Relaxed structures: Mg3ZnO4

One point defect at a time was put into Mg3ZnO4: O vacancy (next to 4 Mg and 2 Zn); Mg vacancy (site 1 of 2); Mg vacancy (site 2 of 2). The perfect cell has 32 atoms. Its lattice was held, and the atoms relaxed.

A neutral Mg vacancy (site 2 of 2) in Mg3ZnO4 (Cmmm), 32-atom cell, spin-polarized, relaxed in PBE (VASP):
{"group": "Fmmm", "cell": {"a": 6.046, "b": 12.07, "c": 17.077}, "sites": [["Mg", "4b", 0, 0, 0.5], ["Mg", "8c", 0, 0.25, 0.25], ["Mg", "32p", 0.2458, 0.1239, 0.1236], ["O", "8i", 0, 0, 0.132], ["O", "8i", 0, 0, 0.3763], ["O", "16k", 0.25, 0.1283, 0.25], ["O", "16m", 0, 0.2488, 0.1271], ["O", "16o", 0.2336, 0.1312, 0.5], ["Zn", "8h", 0, 0.242, 0], ["Zn", "8i", 0, 0, 0.2515]]}
